Relaxed structures: LiIn2AlCl6

In LiIn2AlCl6, every In atom was replaced by K or Tl. Each began in the structure of LiIn2AlCl6, and the atoms and the lattice relaxed within its symmetry.

LiIn2AlCl6 (Fm-3m), relaxed in PBEsol (VASP):
{"group": "Fm-3m", "cell": {"a": 9.64}, "sites": [["Al", "4b", 0, 0, 0.5], ["Cl", "24e", 0, 0, 0.2598], ["In", "8c", 0.25, 0.25, 0.25], ["Li", "4a", 0, 0, 0]]}

LiIn2AlCl6 (Fm-3m), relaxed in r2SCAN (VASP):
{"group": "Fm-3m", "cell": {"a": 9.752}, "sites": [["Al", "4b", 0, 0, 0.5], ["Cl", "24e", 0, 0, 0.2614], ["In", "8c", 0.25, 0.25, 0.25], ["Li", "4a", 0, 0, 0]]}

LiIn2AlCl6 (Fm-3m), relaxed in LDA (Quantum ESPRESSO):
{"group": "Fm-3m", "cell": {"a": 9.46}, "sites": [["Al", "4b", 0, 0, 0.5], ["Cl", "24e", 0, 0, 0.2575], ["In", "8c", 0.25, 0.25, 0.25], ["Li", "4a", 0, 0, 0]]}

LiIn2AlCl6 (Fm-3m), relaxed in rSCAN (GPAW):
{"group": "Fm-3m", "cell": {"a": 9.745}, "sites": [["Al", "4b", 0, 0, 0.5], ["Cl", "24e", 0, 0, 0.2614], ["In", "8c", 0.25, 0.25, 0.25], ["Li", "4a", 0, 0, 0]]}

LiK2AlCl6 (Fm-3m), relaxed in PBEsol (VASP):
{"group": "Fm-3m", "cell": {"a": 9.682}, "sites": [["Al", "4b", 0, 0, 0.5], ["Cl", "24e", 0, 0, 0.2604], ["K", "8c", 0.25, 0.25, 0.25], ["Li", "4a", 0, 0, 0]]}

LiK2AlCl6 (Fm-3m), relaxed in r2SCAN (VASP):
{"group": "Fm-3m", "cell": {"a": 9.726}, "sites": [["Al", "4b", 0, 0, 0.5], ["Cl", "24e", 0, 0, 0.261], ["K", "8c", 0.25, 0.25, 0.25], ["Li", "4a", 0, 0, 0]]}

LiK2AlCl6 (Fm-3m), relaxed in LDA (Quantum ESPRESSO):
{"group": "Fm-3m", "cell": {"a": 9.474}, "sites": [["Al", "4b", 0, 0, 0.5], ["Cl", "24e", 0, 0, 0.2578], ["K", "8c", 0.25, 0.25, 0.25], ["Li", "4a", 0, 0, 0]]}

LiK2AlCl6 (Fm-3m), relaxed in rSCAN (GPAW):
{"group": "Fm-3m", "cell": {"a": 9.724}, "sites": [["Al", "4b", 0, 0, 0.5], ["Cl", "24e", 0, 0, 0.2608], ["K", "8c", 0.25, 0.25, 0.25], ["Li", "4a", 0, 0, 0]]}

LiTl2AlCl6 (Fm-3m), relaxed in PBEsol (VASP):
{"group": "Fm-3m", "cell": {"a": 9.669}, "sites": [["Al", "4b", 0, 0, 0.5], ["Cl", "24e", 0, 0, 0.2602], ["Li", "4a", 0, 0, 0], ["Tl", "8c", 0.25, 0.25, 0.25]]}

LiTl2AlCl6 (Fm-3m), relaxed in r2SCAN (VASP):
{"group": "Fm-3m", "cell": {"a": 9.767}, "sites": [["Al", "4b", 0, 0, 0.5], ["Cl", "24e", 0, 0, 0.2616], ["Li", "4a", 0, 0, 0], ["Tl", "8c", 0.25, 0.25, 0.25]]}

LiTl2AlCl6 (Fm-3m), relaxed in LDA (Quantum ESPRESSO):
{"group": "Fm-3m", "cell": {"a": 9.48}, "sites": [["Al", "4b", 0, 0, 0.5], ["Cl", "24e", 0, 0, 0.2578], ["Li", "4a", 0, 0, 0], ["Tl", "8c", 0.25, 0.25, 0.25]]}

LiTl2AlCl6 (Fm-3m), relaxed in rSCAN (GPAW):
{"group": "Fm-3m", "cell": {"a": 9.762}, "sites": [["Al", "4b", 0, 0, 0.5], ["Cl", "24e", 0, 0, 0.2616], ["Li", "4a", 0, 0, 0], ["Tl", "8c", 0.25, 0.25, 0.25]]}
